ZnHg3S3Se (R3m)

ZnHg3S3Se was derived from CdHg3S3Se (R3m; itself made from HgS by substitution) by replacing Cd by Zn.

Method
PBEsol: plane-wave DFT (VASP), gave the structure
HSE06: hybrid DFT (our DFT code), at the PBEsol geometry

Computing times, on virtual CPUs of a shared AMD EPYC server
Method | k-points | One run
PBEsol (VASP) | 7×7×7 | not given
r2SCAN (our DFT code) | 7×7×7 | 1.7 min on 1 CPU
HSE06 (our DFT code) | 4×4×4 | 62 s on 2 CPUs
r2SCAN50+SOC (our DFT code) | 4×4×4 | 6.3 min on 8 CPUs
One run is the wall time to compute the 8-atom cell from scratch, at fixed geometry with those k-points, plus any analysis of its bands, orbitals and charges, which differs between methods.

Spin-orbit coupling is left out of the properties listed below, though the crystal holds Hg. The formation energy's elemental references include the S8 molecule. For the thermal conductivity, force constants were fitted to randomly displaced supercells, with k-meshes of their own, for the phonons' Boltzmann equation with three-phonon, four-phonon and isotope scattering. The crystal is perfect, ordered and at its 0 K volume, and conduction and scattering by electrons are left out. With PBEsol, half of about 90 measured crystals came within a fifth and nine in ten within a factor of 1.7, not counting the softest and most anharmonic, for which no value is given. Heat that tunnels between modes is added, by Wigner's formula. Where a gap was too narrow for Born charges, long-range dipole forces are left out, which in tests changed a value by up to about 10%. Where vibrations are sensitive to thermal motion, as here, PBEsol has typically come out a sixth too low. A random alloy can conduct several times less than an ordered one, and tens of times less if its masses differ widely.

Structure
data_ZnHg3S3Se
_symmetry_space_group_name_H-M 'R3m'
_symmetry_Int_Tables_number 160
_cell_length_a 4.098
_cell_length_b 4.098
_cell_length_c 40.732
_cell_angle_alpha 90
_cell_angle_beta 90
_cell_angle_gamma 120
loop_
_atom_site_label
_atom_site_fract_x
_atom_site_fract_y
_atom_site_fract_z
S1 0 0 0.0672
S2 0 0 0.8058
S3 0 0 0.3152
Se1 0 0 0.5593
Zn1 0 0 0.749
Hg1 0 0 0.005
Hg2 0 0 0.4948
Hg3 0 0 0.2537

Stability
At 0 K, PBEsol finds no imaginary vibration at the zone centre, though the machine-learned potential PET-OMAD-S finds a vibration that is very soft or unstable.

Properties
Method | Band gap (eV) | Formation energy (eV/atom) | Volume per atom (Å³) | Mean lattice thermal conductivity at 300 K (W/(m K))
PBEsol | 0.00 | −0.299 | 24.68 | 0.547
HSE06 | 0.38 | n/a | n/a | n/a

It has no band gap in PBEsol. r2SCAN50 typically makes a semiconductor's gap 2.2 eV too wide. The hybrid r2SCAN50+SOC in our DFT code disagrees on the band gap, giving 2.51 eV. GAM in the program VASP disagrees on the volume per atom, giving 27.29 Å³.